Computed properties of SrCaTa2O6 (I-42m)

This crystal was derived from SrCaRu2O6 (I-42m; itself made from SrRuO3 by substitution) by replacing Ru by Ta.

Method
PBEsol: plane-wave DFT, gave the structure
MACE-MPA-0: machine-learned potential, relaxed for itself

Computing times, on virtual CPUs of a shared Intel Xeon (Granite Rapids) server
Method | k-points | One run
PBEsol | 8×8×8 | 38 s on 1 CPU
r2SCAN | 8×8×8 | 53 s on 1 CPU
HSEsol | 5×5×5 | 1.7 min on 4 CPUs
MACE-MPA-0 | n/a | under 1 s on 1 CPU
One run is the wall time to compute the 10-atom cell from scratch, at fixed geometry with those k-points, plus any analysis of its bands, orbitals and charges, which differs between methods.

A machine-learned potential finds that this structure, once disturbed, distorts and gains at least 8 meV per atom. The density of states is a broadened average over interpolated bands, and can be 20% or more from the value at the Fermi level itself.

Structure
The crystal is tetragonal (I-42m). Its primitive cell in JSON:
{"lattice_angstrom": [[0.121, -5.6406, 0.0], [5.6418, 0.0233, 0.0], [-2.8814, 2.8086, 3.9547]], "species": ["O", "O", "O", "O", "O", "O", "Ca", "Sr", "Ta", "Ta"], "fractional": [[0.0417, 0.0417, 0.5957], [0.554, 0.9583, 0.0], [0.9583, 0.554, 0.0], [0.446, 0.446, 0.4043], [0.0, 0.5, 0.5], [0.5, 0.0, 0.5], [0.0, 0.0, 0.0], [0.5, 0.5, 0.0], [0.75, 0.25, 0.5], [0.25, 0.75, 0.5]]}

Stability
At 0 K, MACE-MPA-0 finds it unstable, with imaginary vibration at the zone centre (down to 89i cm⁻¹).

Properties
Property | PBEsol | MACE-MPA-0
Formation energy (eV/atom) | −2.917 | −2.988
Volume per atom (Å³) | 12.59 | 12.99
Density of states at E_F (states/eV per atom) | 0.26 | n/a

It has no band gap in PBEsol, and the states at the Fermi level are mainly Ta d.